Relaxed structures: InGa2Al3N6

In InGa2Al3N6, one Ga atom in 4 (site 2 of 2) was replaced by Mg, Si or Pb. All runs used one cell of 24 atoms, in which the atoms and the lattice relaxed.

InGa2Al3N6 (P1), relaxed in PBE (VASP):
24
Lattice="-0.0026 -3.222 5.2214 0.0026 -3.2219 -5.2213 8.4348 1.6109 -0.0042" pbc="T T T"
N 1.884 -3.222 -3.287
N 4.605 -1.611 -3.228
Al 3.716 -3.222 -2.619
Al 1.017 -1.611 -2.61
Ga 6.507 -1.611 -2.59
N 1.155 -4.833 -0.69
N 3.694 -3.222 -0.694
N 1.155 -1.611 -0.69
N 6.384 -1.611 -0.666
N 3.694 0 -0.694
Ga 4.589 -4.833 -0.003
Al 1.939 -3.222 -0.014
In 7.554 -3.222 0.007
Ga 4.589 -1.611 -0.003
Al 1.939 0 -0.014
In 7.554 0 0.007
N 1.881 -3.222 1.935
N 4.603 -1.611 1.994
N 7.572 -3.222 2.168
N 7.572 0 2.168
Al 3.714 -3.222 2.602
Al 1.014 -1.611 2.611
Ga 6.505 -1.611 2.631
N 6.381 -1.611 4.555

Mg substituting for Ga (site 2 of 2) in InGa2Al3N6 (P1), 1 in 4, relaxed in PBE (VASP):
24
Lattice="-0.0052 -3.2175 5.2539 0.0017 -3.2143 -5.252 8.4863 1.6124 -0.0061" pbc="T T T"
N 1.889 -3.215 -3.311
N 4.636 -1.606 -3.243
Al 3.738 -3.232 -2.624
Al 1.033 -1.604 -2.626
Ga 6.544 -1.604 -2.619
N 1.132 -4.828 -0.695
N 3.674 -3.269 -0.72
N 1.171 -1.604 -0.701
N 6.487 -1.598 -0.709
N 3.676 0.058 -0.722
Ga 4.591 -4.823 -0.005
Al 1.951 -3.225 -0.016
In 7.608 -3.205 0.021
Mg 4.616 -1.607 0.007
Al 1.955 0.008 -0.013
In 7.632 0 0.008
N 1.888 -3.216 1.939
N 4.643 -1.607 2.076
N 7.62 -3.203 2.178
N 7.621 -0.005 2.167
Al 3.735 -3.195 2.628
Al 1.023 -1.61 2.631
Ga 6.514 -1.602 2.645
N 6.417 -1.607 4.595

Si substituting for Ga (site 2 of 2) in InGa2Al3N6 (P1), 1 in 4, relaxed in PBE (VASP):
24
Lattice="-0.0132 -3.1967 5.1934 0.0162 -3.1946 -5.1921 8.4748 1.5938 -0.0239" pbc="T T T"
N 1.911 -3.192 -3.275
N 4.624 -1.6 -3.233
Al 3.722 -3.176 -2.63
Al 1.014 -1.6 -2.602
Ga 6.518 -1.602 -2.559
N 1.281 -4.805 -0.724
N 1.186 -1.588 -0.706
N 3.764 -3.082 -0.648
N 6.196 -1.605 -0.628
N 3.778 -0.117 -0.649
Ga 4.659 -4.79 0.002
Al 1.934 -3.184 -0.015
In 7.623 -3.149 -0.019
Si 4.591 -1.602 -0.019
In 7.587 -0.051 -0.007
Al 1.962 -0.014 -0.019
N 4.587 -1.6 1.823
N 1.892 -3.201 1.921
N 7.589 -3.228 2.182
N 7.601 0.02 2.189
Al 3.707 -3.219 2.562
Al 1.021 -1.597 2.589
Ga 6.566 -1.603 2.593
N 6.408 -1.596 4.51

Pb substituting for Ga (site 2 of 2) in InGa2Al3N6 (P1), 1 in 4, relaxed in PBE (VASP):
24
Lattice="-0.0157 -3.2674 5.3439 0.0139 -3.2687 -5.3448 8.5481 1.6363 -0.0237" pbc="T T T"
N 1.894 -3.268 -3.391
N 4.657 -1.633 -3.3
Al 3.729 -3.276 -2.676
Al 1.033 -1.629 -2.678
Ga 6.647 -1.634 -2.747
N 3.622 -3.414 -0.778
N 6.72 -1.625 -0.84
N 3.634 0.143 -0.775
N 1.128 -4.914 -0.73
N 1.204 -1.623 -0.735
N 6.48 -4.908 -0.637
Ga 4.637 -4.902 -0.02
Al 1.904 -3.293 -0.03
In 7.676 -3.278 0.018
Pb 4.702 -1.636 0.012
Al 1.919 0.025 -0.027
In 7.718 0.015 -0.002
N 1.887 -3.266 1.95
N 7.673 -3.238 2.186
N 7.673 -0.022 2.168
N 4.677 -1.63 2.286
Al 3.718 -3.257 2.668
Al 1.011 -1.637 2.672
Ga 6.62 -1.628 2.759
